Relaxed structures: InGaAl2N4

One point defect at a time was put into InGaAl2N4: N vacancy (site 8 of 8); Ga vacancy (site 1 of 2); Ga interstitial. The perfect cell has 32 atoms. Its lattice was held, and the atoms relaxed.

InGaAl2N4 (Cm), relaxed in PBE (Quantum ESPRESSO):
{"group": "Cm", "cell": {"a": 12.013, "b": 3.247, "c": 11.312, "beta": 118.0}, "sites": [["Al", "2a", 0.2506, 0, 0.786], ["Al", "2a", 0.2536, 0.5, 0.5521], ["Al", "2a", 0.4905, 0.5, 0.8275], ["Al", "2a", 0.4926, 0, 0.0731], ["Ga", "2a", 0.0053, 0.5, 0.5912], ["Ga", "2a", 0.0064, 0, 0.3364], ["In", "2a", 0.2448, 0.5, 0.0324], ["In", "2a", 0.2483, 0, 0.3003], ["N", "2a", 0.0405, 0.5, 0.933], ["N", "2a", 0.0449, 0, 0.1806], ["N", "2a", 0.0663, 0, 0.7066], ["N", "2a", 0.0707, 0.5, 0.4536], ["N", "2a", 0.3073, 0.5, 0.7373], ["N", "2a", 0.3162, 0, 0.5133], ["N", "2a", 0.3172, 0, 0.9714], ["N", "2a", 0.325, 0.5, 0.2451]]}

A neutral N vacancy (site 8 of 8) in InGaAl2N4 (Cm), 32-atom cell, spin-polarized, relaxed in PBE (Quantum ESPRESSO):
31
Lattice="-6.0064 1.6235 -0.0173 0 6.4941 0 -0.6671 -1.6235 -9.9894" pbc="T T T"
In -3.805 1.775 -9.735
In -3.769 4.695 -9.738
Al -1.145 0 -9.271
Al -1.005 3.247 -9.162
N -1.104 1.621 -8.19
N -1.12 4.871 -8.194
N -4.055 1.632 -7.593
N -4.08 4.859 -7.598
In -5.278 3.233 -6.987
In -5.268 6.506 -7.037
Ga -2.396 1.624 -6.625
Ga -2.409 4.87 -6.628
N -2.257 -0.003 -5.454
N -2.258 3.25 -5.446
N -5.626 6.493 -4.883
N -5.635 3.252 -4.848
Al -0.581 -0.004 -4.48
Al -0.583 3.256 -4.475
Ga -3.781 3.239 -4.084
Ga -3.785 6.505 -4.098
N -3.662 1.619 -2.929
N -3.67 4.877 -2.927
N -0.929 -0.004 -2.609
N -0.942 3.26 -2.603
Al -1.883 4.881 -2.207
Al -1.882 1.623 -2.131
Al -5.199 1.63 -1.712
Al -5.221 4.865 -1.716
N -5.16 3.248 -0.678
N -5.207 6.494 -0.678
N -2.066 1.622 -0.278

A neutral Ga vacancy (site 1 of 2) in InGaAl2N4 (Cm), 32-atom cell, spin-polarized, relaxed in PBE (Quantum ESPRESSO):
31
Lattice="-6.0064 1.6235 -0.0173 0 6.4941 0 -0.6671 -1.6235 -9.9894" pbc="T T T"
In -3.913 1.627 -9.695
In -3.914 4.868 -9.678
Al -1.129 3.253 -9.271
Al -1.143 -0.007 -9.23
N -1.068 1.642 -8.213
N -1.044 4.851 -8.198
N -4.075 1.628 -7.566
N -4.055 4.855 -7.551
In -5.298 3.244 -6.998
In -5.245 6.486 -6.962
Ga -2.374 1.638 -6.683
Ga -2.348 4.843 -6.654
N -2.008 0.005 -5.694
N -2.27 3.22 -5.471
N -5.859 6.491 -4.953
N -5.614 3.263 -4.879
Al -0.574 0.036 -4.457
Al -0.608 3.219 -4.462
Ga -3.779 3.25 -4.124
N -3.654 1.817 -2.796
N -3.642 4.685 -2.803
N -0.941 0.014 -2.622
N -0.908 3.242 -2.614
Al -1.861 1.633 -2.12
Al -1.849 4.87 -2.145
Al -5.234 1.63 -1.724
Al -5.22 4.868 -1.729
N -5.185 3.249 -0.657
N -5.162 6.497 -0.697
N -2.037 1.62 -0.262
N -2.035 4.876 -0.285

A neutral Ga interstitial in InGaAl2N4 (Cm), 32-atom cell, spin-polarized, relaxed in PBE (Quantum ESPRESSO):
33
Lattice="-6.0064 1.6235 -0.0173 0 6.4941 0 -0.6671 -1.6235 -9.9894" pbc="T T T"
In -4.049 4.881 -9.734
In -3.973 1.644 -9.589
Al -1.171 3.251 -9.343
Al -1.236 0.004 -9.2
N -1.107 1.697 -8.315
N -1.068 4.801 -8.263
N -4.27 4.777 -7.636
N -4.113 1.548 -7.442
Ga -2.492 4.492 -7
In -5.427 3.145 -6.92
In -5.4 6.455 -6.856
Ga -2.325 1.7 -6.768
N -1.24 0.274 -6.013
N -2.222 3.185 -5.431
Ga -2.751 6.016 -5.293
N -5.464 3.416 -4.749
N -5.752 6.527 -4.684
Al -0.347 0.168 -4.368
Al -0.597 3.26 -4.385
Ga -3.711 3.319 -4.002
Ga -4.122 6.521 -3.6
N -3.761 1.74 -2.763
N -3.712 4.823 -2.691
N -0.994 0.081 -2.588
N -1.011 3.251 -2.554
Al -1.958 1.665 -2.06
Al -1.895 4.905 -2.07
Al -5.315 1.721 -1.634
Al -5.313 4.821 -1.642
N -5.26 6.521 -0.773
N -5.249 3.265 -0.561
N -2.136 1.629 -0.215
N -2.126 4.895 -0.236
